Orthorhombic UCo2Ni2In from first principles

This crystal was derived from UCo4Sn (F-43m) by making a 1 + 1 superlattice of Co and Ni (001) planes, then replacing Sn by In, then rearranging the Ni and Co atoms into a pattern of space group C2221.

Method
The geometry is from r2SCAN (our DFT code, 500 eV cutoff) under symmetry constraints. Single-point runs followed with the hybrid HSE06 (our DFT code). Values from PBEsol (our DFT code) follow a separate relaxation.

Computing times, on virtual CPUs of a shared AMD EPYC server
Method | k-points | One run
r2SCAN (our DFT code) | 7×7×5 | 2.6 min on 4 CPUs
r2SCAN (VASP) | 7×7×5 | not given
PBEsol (our DFT code) | 7×7×5 | 51 s on 4 CPUs
v2-sregTM (VASP) | 7×7×5 | not given
r2SCAN+rVV10 (our DFT code) | 7×7×5 | 2.6 min on 2 CPUs
HSE06 (our DFT code) | 7×7×5 | 10 min on 16 CPUs
One run is the wall time to compute the 12-atom cell from scratch, at fixed geometry with those k-points, plus any analysis of its bands, orbitals and charges, which differs between methods.

The properties listed below are for a state with no moment on Co or Ni. Spin-orbit coupling is left out of the properties listed below, though it is strong in a 5f shell. Spin-orbit coupling splits 5f bands by about 1 eV, so the gaps, masses and densities of states of a method without it are rough. HSE06 tends to make a metal's bands too wide and its moments too large, so a GGA is often nearer to measurement. The density of states is a broadened average over interpolated bands, and can be 20% or more from the value at the Fermi level itself.

Structure
data_UCo2Ni2In
_symmetry_space_group_name_H-M 'C2221'
_symmetry_Int_Tables_number 20
_cell_length_a 6.904
_cell_length_b 6.957
_cell_length_c 6.881
_cell_angle_alpha 90
_cell_angle_beta 90
_cell_angle_gamma 90
loop_
_atom_site_label
_atom_site_fract_x
_atom_site_fract_y
_atom_site_fract_z
Ni1 0.124 0.1272 0.3784
Co1 0.1268 0.3817 0.126
In1 0 0.2412 0.75
U1 0.262 0 0

Properties
Property | Method and value
Formation energy (eV/atom) | r2SCAN gives −0.064, PBEsol gives −0.161
Volume per atom (Å³) | r2SCAN gives 13.77, PBEsol gives 13.59
Density of states within 0.4 eV of E_F (states/eV per atom) | r2SCAN gives 0.99, HSE06 gives 0.48, PBEsol gives 1.16

It has no band gap in r2SCAN, and the states at the Fermi level are mainly Co d and U f. It has none in HSE06 either.

Stability
At 0 K, the machine-learned potential SevenNet-0 finds no imaginary vibration in a supercell of 48 atoms.